Relaxed structures: HfZr3S7Se

In HfZr3S7Se, one Zr atom in 9 (site 1 of 3) was replaced by Sc, Nb or La. All runs used one cell of 36 atoms, in which the atoms and the lattice relaxed.

Sc substituting for Zr (site 1 of 3) in HfZr3S7Se (P3m1), 1 in 9, relaxed in r2SCAN+D3(BJ) (VASP):
{"group": "P31m", "cell": {"a": 6.359, "c": 23.239}, "sites": [["Hf", "1a", 0, 0, 0.5013], ["Hf", "2b", "1/3", "2/3", 0.5013], ["S", "3c", 0, 0.3333, 0.4405], ["S", "3c", 0, 0.3333, 0.6893], ["S", "3c", 0, 0.3349, 0.9366], ["S", "3c", 0, 0.6645, 0.06], ["S", "3c", 0, 0.6666, 0.3134], ["S", "3c", 0, 0.6667, 0.5618], ["S", "3c", 0, 0.6667, 0.8132], ["Sc", "1a", 0, 0, 0.9983], ["Se", "3c", 0, 0.3333, 0.182], ["Zr", "1a", 0, 0, 0.2525], ["Zr", "1a", 0, 0, 0.7515], ["Zr", "2b", "1/3", "2/3", 0.2525], ["Zr", "2b", "1/3", "2/3", 0.7515], ["Zr", "2b", "1/3", "2/3", 0.9979]]}

Sc substituting for Zr (site 1 of 3) in HfZr3S7Se (P3m1), 1 in 9, relaxed in rev-vdW-DF2 (VASP):
{"group": "P31m", "cell": {"a": 6.334, "c": 23.124}, "sites": [["Hf", "1a", 0, 0, 0.4987], ["Hf", "2b", "1/3", "2/3", 0.4987], ["S", "3c", 0, 0.3333, 0.5608], ["S", "3c", 0, 0.3333, 0.312], ["S", "3c", 0, 0.3342, 0.0643], ["S", "3c", 0, 0.6649, 0.9389], ["S", "3c", 0, 0.6666, 0.6854], ["S", "3c", 0, 0.6667, 0.1858], ["S", "3c", 0, "2/3", 0.4368], ["Sc", "1a", 0, 0, 0.0016], ["Se", "3c", 0, 0.3333, 0.8195], ["Zr", "1a", 0, 0, 0.2487], ["Zr", "1a", 0, 0, 0.7473], ["Zr", "2b", "1/3", "2/3", 0.0021], ["Zr", "2b", "1/3", "2/3", 0.2486], ["Zr", "2b", "1/3", "2/3", 0.7474]]}

Nb substituting for Zr (site 1 of 3) in HfZr3S7Se (P3m1), 1 in 9, spin-polarized, relaxed in r2SCAN+D3(BJ) (VASP):
{"group": "P31m", "cell": {"a": 6.318, "c": 23.54}, "sites": [["Hf", "1a", 0, 0, 0.5016], ["Hf", "2b", "1/3", "2/3", 0.5016], ["Nb", "1a", 0, 0, 0.9975], ["S", "3c", 0, 0.3241, 0.0583], ["S", "3c", 0, 0.3332, 0.3149], ["S", "3c", 0, 0.3333, 0.5619], ["S", "3c", 0, 0.3335, 0.8117], ["S", "3c", 0, 0.6667, 0.4412], ["S", "3c", 0, 0.6668, 0.6884], ["S", "3c", 0, 0.6761, 0.9362], ["Se", "3c", 0, 0.6665, 0.1842], ["Zr", "1a", 0, 0, 0.2542], ["Zr", "1a", 0, 0, 0.7501], ["Zr", "2b", "1/3", "2/3", 0.2544], ["Zr", "2b", "1/3", "2/3", 0.75], ["Zr", "2b", "1/3", "2/3", 0.9971]]}

Nb substituting for Zr (site 1 of 3) in HfZr3S7Se (P3m1), 1 in 9, spin-polarized, relaxed in rev-vdW-DF2 (VASP):
{"group": "P31m", "cell": {"a": 6.286, "c": 23.415}, "sites": [["Hf", "1a", 0, 0, 0.5016], ["Hf", "2b", "1/3", "2/3", 0.5016], ["Nb", "1a", 0, 0, 0.9976], ["S", "3c", 0, 0.3233, 0.0598], ["S", "3c", 0, 0.3332, 0.316], ["S", "3c", 0, 0.3333, 0.5634], ["S", "3c", 0, 0.3334, 0.813], ["S", "3c", 0, 0.6667, 0.4398], ["S", "3c", 0, 0.6667, 0.6872], ["S", "3c", 0, 0.6769, 0.9349], ["Se", "3c", 0, 0.6665, 0.1826], ["Zr", "1a", 0, 0, 0.2543], ["Zr", "1a", 0, 0, 0.7501], ["Zr", "2b", "1/3", "2/3", 0.2544], ["Zr", "2b", "1/3", "2/3", 0.7501], ["Zr", "2b", "1/3", "2/3", 0.9971]]}

La substituting for Zr (site 1 of 3) in HfZr3S7Se (P3m1), 1 in 9, spin-polarized, relaxed in r2SCAN+D3(BJ) (VASP):
{"group": "P31m", "cell": {"a": 6.386, "c": 23.672}, "sites": [["Hf", "1a", 0, 0, 0.5017], ["Hf", "2b", "1/3", "2/3", 0.5017], ["La", "1a", 0, 0, 0.9646], ["S", "3c", 0, 0.3097, 0.0601], ["S", "3c", 0, 0.3298, 0.8083], ["S", "3c", 0, 0.3332, 0.3163], ["S", "3c", 0, 0.3333, 0.561], ["S", "3c", 0, 0.5733, 0.9364], ["S", "3c", 0, 0.6637, 0.6871], ["S", "3c", 0, 0.6666, 0.4425], ["Se", "3c", 0, 0.6665, 0.1876], ["Zr", "1a", 0, 0, 0.2567], ["Zr", "1a", 0, 0, 0.7457], ["Zr", "2b", "1/3", "2/3", 0.0106], ["Zr", "2b", "1/3", "2/3", 0.2568], ["Zr", "2b", "1/3", "2/3", 0.7486]]}

La substituting for Zr (site 1 of 3) in HfZr3S7Se (P3m1), 1 in 9, spin-polarized, relaxed in rev-vdW-DF2 (VASP):
{"group": "P31m", "cell": {"a": 6.362, "c": 23.529}, "sites": [["Hf", "1a", 0, 0, 0.4981], ["Hf", "2b", "1/3", "2/3", 0.4981], ["La", "1a", 0, 0, 0.0369], ["S", "3c", 0, 0.3334, 0.5587], ["S", "3c", 0, 0.336, 0.3138], ["S", "3c", 0, 0.43, 0.0646], ["S", "3c", 0, 0.6667, 0.6826], ["S", "3c", 0, 0.6667, 0.4375], ["S", "3c", 0, 0.6699, 0.1903], ["S", "3c", 0, 0.6931, 0.9393], ["Se", "3c", 0, 0.3333, 0.814], ["Zr", "1a", 0, 0, 0.2538], ["Zr", "1a", 0, 0, 0.7431], ["Zr", "2b", "1/3", "2/3", 0.2513], ["Zr", "2b", "1/3", "2/3", 0.7431], ["Zr", "2b", "1/3", "2/3", 0.9892]]}
